Relaxed structures: Zn2InAl3O8

In Zn2InAl3O8, every In atom was replaced by Sc or Ga. Each began in the structure of Zn2InAl3O8, and the atoms and the lattice relaxed within its symmetry.

Zn2InAl3O8 (R-3m), relaxed in WC (SIESTA):
{"group": "R-3m", "cell": {"a": 5.821, "c": 14.876}, "sites": [["Al", "9e", 0, 0.5, 0], ["In", "3b", 0, 0, 0.5], ["O", "6c", 0, 0, 0.2624], ["O", "18h", 0.0225, 0.5112, 0.2643], ["Zn", "6c", 0, 0, 0.1245]]}

Zn2ScAl3O8 (R-3m), relaxed in WC (SIESTA):
{"group": "R-3m", "cell": {"a": 5.796, "c": 14.606}, "sites": [["Al", "9e", 0, 0.5, 0], ["O", "6c", 0, 0, 0.2627], ["O", "18h", 0.0279, 0.5139, 0.2614], ["Sc", "3b", 0, 0, 0.5], ["Zn", "6c", 0, 0, 0.1237]]}

Zn2GaAl3O8 (R-3m), relaxed in WC (SIESTA):
{"group": "R-3m", "cell": {"a": 5.769, "c": 14.296}, "sites": [["Al", "9e", 0, 0.5, 0], ["Ga", "3b", 0, 0, 0.5], ["O", "6c", 0, 0, 0.2638], ["O", "18h", 0.0314, 0.5157, 0.2579], ["Zn", "6c", 0, 0, 0.126]]}

Zn2GaAl3O8 (R-3m), held on the lattice of Zn2InAl3O8, relaxed in PBEsol (VASP):
{"group": "R-3m", "cell": {"a": 5.798, "c": 14.824}, "sites": [["Al", "9e", 0, 0.5, 0], ["Ga", "3b", 0, 0, 0.5], ["O", "6c", 0, 0, 0.2653], ["O", "18h", 0.033, 0.5165, 0.2577], ["Zn", "6c", 0, 0, 0.1274]]}

Zn2GaAl3O8 (R-3m), held on the lattice of Zn2InAl3O8, relaxed in WC (SIESTA):
{"group": "R-3m", "cell": {"a": 5.821, "c": 14.876}, "sites": [["Al", "9e", 0, 0.5, 0], ["Ga", "3b", 0, 0, 0.5], ["O", "6c", 0, 0, 0.2652], ["O", "18h", 0.0326, 0.5163, 0.2578], ["Zn", "6c", 0, 0, 0.1272]]}
